Relaxed structures: B2PAs

Hydrostatic pressure was applied to B2PAs. The atoms and the lattice relaxed at each pressure.

B2PAs (P-4m2), relaxed in SOGGA11 (VASP):
{"group": "P-4m2", "cell": {"a": 3.28, "c": 4.644}, "sites": [["As", "1a", 0, 0, 0], ["B", "2g", 0, 0.5, 0.2642], ["P", "1c", 0.5, 0.5, 0.5]]}

B2PAs (P-4m2), relaxed in r2SCAN+D3(BJ)-ATM (our DFT code):
{"group": "P-4m2", "cell": {"a": 3.283, "c": 4.648}, "sites": [["As", "1a", 0, 0, 0], ["B", "2g", 0, 0.5, 0.2624], ["P", "1c", 0.5, 0.5, 0.5]]}

B2PAs (P-4m2), at 4 GPa, relaxed in SOGGA11 (VASP):
{"group": "P-4m2", "cell": {"a": 3.254, "c": 4.607}, "sites": [["As", "1a", 0, 0, 0], ["B", "2g", 0, 0.5, 0.2644], ["P", "1c", 0.5, 0.5, 0.5]]}

B2PAs (P-4m2), at 4 GPa, relaxed in LDA (our DFT code):
{"group": "P-4m2", "cell": {"a": 3.233, "c": 4.576}, "sites": [["As", "1a", 0, 0, 0], ["B", "2g", 0, 0.5, 0.2628], ["P", "1c", 0.5, 0.5, 0.5]]}

B2PAs (P-4m2), at 4 GPa, relaxed in HSE06 (our DFT code):
{"group": "P-4m2", "cell": {"a": 3.258, "c": 4.614}, "sites": [["As", "1a", 0, 0, 0], ["B", "2g", 0, 0.5, 0.2625], ["P", "1c", 0.5, 0.5, 0.5]]}

B2PAs (P-4m2), at 8 GPa, relaxed in SOGGA11 (VASP):
{"group": "P-4m2", "cell": {"a": 3.23, "c": 4.573}, "sites": [["As", "1a", 0, 0, 0], ["B", "2g", 0, 0.5, 0.2646], ["P", "1c", 0.5, 0.5, 0.5]]}

B2PAs (P-4m2), at 8 GPa, relaxed in LDA (our DFT code):
{"group": "P-4m2", "cell": {"a": 3.21, "c": 4.543}, "sites": [["As", "1a", 0, 0, 0], ["B", "2g", 0, 0.5, 0.263], ["P", "1c", 0.5, 0.5, 0.5]]}

B2PAs (P-4m2), at 8 GPa, relaxed in HSE06 (our DFT code):
{"group": "P-4m2", "cell": {"a": 3.234, "c": 4.58}, "sites": [["As", "1a", 0, 0, 0], ["B", "2g", 0, 0.5, 0.2627], ["P", "1c", 0.5, 0.5, 0.5]]}

B2PAs (P-4m2), at 12 GPa, relaxed in SOGGA11 (VASP):
{"group": "P-4m2", "cell": {"a": 3.208, "c": 4.542}, "sites": [["As", "1a", 0, 0, 0], ["B", "2g", 0, 0.5, 0.2647], ["P", "1c", 0.5, 0.5, 0.5]]}

B2PAs (P-4m2), at 12 GPa, relaxed in LDA (our DFT code):
{"group": "P-4m2", "cell": {"a": 3.189, "c": 4.512}, "sites": [["As", "1a", 0, 0, 0], ["B", "2g", 0, 0.5, 0.2631], ["P", "1c", 0.5, 0.5, 0.5]]}

B2PAs (P-4m2), at 12 GPa, relaxed in HSE06 (our DFT code):
{"group": "P-4m2", "cell": {"a": 3.212, "c": 4.549}, "sites": [["As", "1a", 0, 0, 0], ["B", "2g", 0, 0.5, 0.2628], ["P", "1c", 0.5, 0.5, 0.5]]}

B2PAs (P-4m2), at 16 GPa, relaxed in SOGGA11 (VASP):
{"group": "P-4m2", "cell": {"a": 3.188, "c": 4.513}, "sites": [["As", "1a", 0, 0, 0], ["B", "2g", 0, 0.5, 0.2649], ["P", "1c", 0.5, 0.5, 0.5]]}

B2PAs (P-4m2), at 16 GPa, relaxed in LDA (our DFT code):
{"group": "P-4m2", "cell": {"a": 3.169, "c": 4.484}, "sites": [["As", "1a", 0, 0, 0], ["B", "2g", 0, 0.5, 0.2632], ["P", "1c", 0.5, 0.5, 0.5]]}

B2PAs (P-4m2), at 16 GPa, relaxed in r2SCAN+D3(BJ)-ATM (our DFT code):
{"group": "P-4m2", "cell": {"a": 3.191, "c": 4.516}, "sites": [["As", "1a", 0, 0, 0], ["B", "2g", 0, 0.5, 0.263], ["P", "1c", 0.5, 0.5, 0.5]]}

B2PAs (P-4m2), at 16 GPa, relaxed in HSE06 (our DFT code):
{"group": "P-4m2", "cell": {"a": 3.192, "c": 4.52}, "sites": [["As", "1a", 0, 0, 0], ["B", "2g", 0, 0.5, 0.2629], ["P", "1c", 0.5, 0.5, 0.5]]}
